Trigonal MgCd2CuS4 from first principles

MgCd2CuS4 was built from MgCd2ZnS4 (P3m1; itself made from ZnS by substitution) by replacing Zn by Cu.

The geometry is from r2SCAN (VASP, 500 eV cutoff) under symmetry constraints. Values from PBEsol (VASP) and the machine-learned potential PET-OMat-S follow a separate relaxation.

Computing times, on virtual CPUs of a shared server
Method | k-points | One run
r2SCAN (VASP) | 11×11×3 | 6.5 min on 2 CPUs
PBEsol (VASP) | 11×11×3 | 3.2 min on 1 CPU
PET-OMat-S | n/a | under 1 s on 1 CPU
One run is the wall time to compute the 8-atom cell from scratch, at fixed geometry with those k-points, plus any analysis of its bands, orbitals and charges, which differs between methods.

The density of states is a broadened average over interpolated bands, and can be 20% or more from the value at the Fermi level itself. The formation energy's elemental references include the S8 molecule.

The crystal is trigonal (P3m1). Its primitive cell in extended XYZ format, in Å:
8
Lattice="3.4701 2.0034 0 -3.4701 2.0034 0 0 0 13.0161" pbc="T T T"
Mg -1.157 2.003 12.792
S 0 0 12.08
S 1.157 2.003 5.744
S -1.157 2.003 9.266
S -1.157 2.003 2.231
Cu 0 0 9.771
Cd 1.157 2.003 3.209
Cd -1.157 2.003 6.733

Method | Formation energy (eV/atom) | Volume per atom (Å³) | Bulk modulus (GPa) | Density of states at E_F (states/eV per atom)
r2SCAN | −0.806 | 22.62 | n/a | 0.41
PBEsol | −0.644 | 22.14 | n/a | 0.40
PET-OMat-S | −0.659 | 23.23 | 56 | n/a

It has no band gap in r2SCAN, and the states at the Fermi level are mainly Cu d and S p.

At 0 K, PET-OMat-S finds no imaginary vibration in a supercell of 32 atoms.